Relaxed structures: Ru3Ir

In Ru3Ir, one Ru atom in 27 (next to 3 Ir and 9 Ru) was replaced by Ni or Au. All runs used one cell of 36 atoms, in which the atoms and the lattice relaxed.

Ru3Ir (P-6m2), relaxed in r2SCAN:
{"group": "P-6m2", "cell": {"a": 2.711, "c": 8.586}, "sites": [["Ir", "1b", 0, 0, 0.5], ["Ru", "1a", 0, 0, 0], ["Ru", "2h", "1/3", "2/3", 0.2449]]}

Ru3Ir (P-6m2), relaxed in HSE06:
{"group": "P-6m2", "cell": {"a": 2.694, "c": 8.519}, "sites": [["Ir", "1b", 0, 0, 0.5], ["Ru", "1a", 0, 0, 0], ["Ru", "2i", "2/3", "1/3", 0.2439]]}

Ni substituting for Ru (next to 3 Ir and 9 Ru) in Ru3Ir (P-6m2), 1 in 27, relaxed in r2SCAN:
{"group": "P3m1", "cell": {"a": 8.122, "c": 8.571}, "sites": [["Ir", "3d", 0.2194, 0.1097, 0.4989], ["Ir", "3d", 0.2221, 0.4442, 0.5009], ["Ir", "3d", 0.5558, 0.1117, 0.5003], ["Ni", "1a", 0, 0, 0.2457], ["Ru", "1a", 0, 0, 0.7543], ["Ru", "1b", "1/3", "2/3", 0.2448], ["Ru", "1b", "1/3", "2/3", 0.755], ["Ru", "1c", "2/3", "1/3", 0.2449], ["Ru", "1c", "2/3", "1/3", 0.7558], ["Ru", "3d", 0.2196, 0.1098, 0.0004], ["Ru", "3d", 0.222, 0.4439, 0.9993], ["Ru", "3d", 0.5557, 0.1114, 0.0003], ["Ru", "6e", 0.0006, 0.3354, 0.2449], ["Ru", "6e", 0.3331, 0.0005, 0.7549]]}

Ni substituting for Ru (next to 3 Ir and 9 Ru) in Ru3Ir (P-6m2), 1 in 27, relaxed in PBEsol:
{"group": "P3m1", "cell": {"a": 8.087, "c": 8.54}, "sites": [["Ir", "3d", 0.2196, 0.1098, 0.499], ["Ir", "3d", 0.2221, 0.4441, 0.5008], ["Ir", "3d", 0.5558, 0.1116, 0.5002], ["Ni", "1a", 0, 0, 0.2458], ["Ru", "1a", 0, 0, 0.7541], ["Ru", "1b", "1/3", "2/3", 0.2452], ["Ru", "1b", "1/3", "2/3", 0.7546], ["Ru", "1c", "2/3", "1/3", 0.2452], ["Ru", "1c", "2/3", "1/3", 0.7555], ["Ru", "3d", 0.2198, 0.1099, 0.0004], ["Ru", "3d", 0.222, 0.444, 0.9993], ["Ru", "3d", 0.5556, 0.1113, 0.0003], ["Ru", "6e", 0.0006, 0.3352, 0.2452], ["Ru", "6e", 0.3332, 0.0004, 0.7546]]}

Ni substituting for Ru (next to 3 Ir and 9 Ru) in Ru3Ir (P-6m2), 1 in 27, relaxed in HSE06:
{"group": "P3m1", "cell": {"a": 8.072, "c": 8.506}, "sites": [["Ir", "3d", 0.2193, 0.1097, 0.4994], ["Ir", "3d", 0.2221, 0.4443, 0.5014], ["Ir", "3d", 0.5559, 0.1119, 0.5006], ["Ni", "1a", 0, 0, 0.2441], ["Ru", "1a", 0, 0, 0.7548], ["Ru", "1b", "1/3", "2/3", 0.2433], ["Ru", "1b", "1/3", "2/3", 0.756], ["Ru", "1c", "2/3", "1/3", 0.244], ["Ru", "1c", "2/3", "1/3", 0.757], ["Ru", "3d", 0.2194, 0.1097, 0.0002], ["Ru", "3d", 0.2219, 0.4438, 0.9991], ["Ru", "3d", 0.5557, 0.1115, 0.0004], ["Ru", "6e", 0.0008, 0.3363, 0.2438], ["Ru", "6e", 0.333, 0.0004, 0.7558]]}

Au substituting for Ru (next to 3 Ir and 9 Ru) in Ru3Ir (P-6m2), 1 in 27, relaxed in r2SCAN:
{"group": "P3m1", "cell": {"a": 8.15, "c": 8.618}, "sites": [["Au", "1a", 0, 0, 0.2458], ["Ir", "3d", 0.2222, 0.4444, 0.5013], ["Ir", "3d", 0.2239, 0.112, 0.5058], ["Ir", "3d", 0.5557, 0.1114, 0.5012], ["Ru", "1a", 0, 0, 0.7544], ["Ru", "1b", "1/3", "2/3", 0.2442], ["Ru", "1b", "1/3", "2/3", 0.7554], ["Ru", "1c", "2/3", "1/3", 0.2446], ["Ru", "1c", "2/3", "1/3", 0.7557], ["Ru", "3d", 0.2219, 0.4438, 0.999], ["Ru", "3d", 0.2249, 0.1125, 0.9944], ["Ru", "3d", 0.5555, 0.111, 0.9992], ["Ru", "6e", 0.0001, 0.3399, 0.2447], ["Ru", "6e", 0.0006, 0.3348, 0.7549]]}

Au substituting for Ru (next to 3 Ir and 9 Ru) in Ru3Ir (P-6m2), 1 in 27, relaxed in PBEsol:
{"group": "P3m1", "cell": {"a": 8.113, "c": 8.586}, "sites": [["Au", "1a", 0, 0, 0.2456], ["Ir", "3d", 0.2222, 0.4444, 0.5012], ["Ir", "3d", 0.2237, 0.1119, 0.5054], ["Ir", "3d", 0.5557, 0.1114, 0.5011], ["Ru", "1a", 0, 0, 0.7543], ["Ru", "1b", "1/3", "2/3", 0.2447], ["Ru", "1b", "1/3", "2/3", 0.755], ["Ru", "1c", "2/3", "1/3", 0.2451], ["Ru", "1c", "2/3", "1/3", 0.7554], ["Ru", "3d", 0.2219, 0.4438, 0.9991], ["Ru", "3d", 0.2249, 0.1124, 0.9946], ["Ru", "3d", 0.5555, 0.111, 0.9993], ["Ru", "6e", 0, 0.3395, 0.2451], ["Ru", "6e", 0.0006, 0.3347, 0.7546]]}

Au substituting for Ru (next to 3 Ir and 9 Ru) in Ru3Ir (P-6m2), 1 in 27, relaxed in HSE06:
{"group": "P3m1", "cell": {"a": 8.098, "c": 8.555}, "sites": [["Au", "1a", 0, 0, 0.2459], ["Ir", "3d", 0.2223, 0.4447, 0.502], ["Ir", "3d", 0.2239, 0.112, 0.5066], ["Ir", "3d", 0.5558, 0.1117, 0.5014], ["Ru", "1a", 0, 0, 0.7549], ["Ru", "1b", "1/3", "2/3", 0.2423], ["Ru", "1b", "1/3", "2/3", 0.7565], ["Ru", "1c", "2/3", "1/3", 0.2434], ["Ru", "1c", "2/3", "1/3", 0.7569], ["Ru", "3d", 0.2218, 0.4436, 0.9988], ["Ru", "3d", 0.2247, 0.1124, 0.9941], ["Ru", "3d", 0.5555, 0.111, 0.9991], ["Ru", "6e", 0.0004, 0.3407, 0.2433], ["Ru", "6e", 0.0007, 0.3349, 0.7557]]}
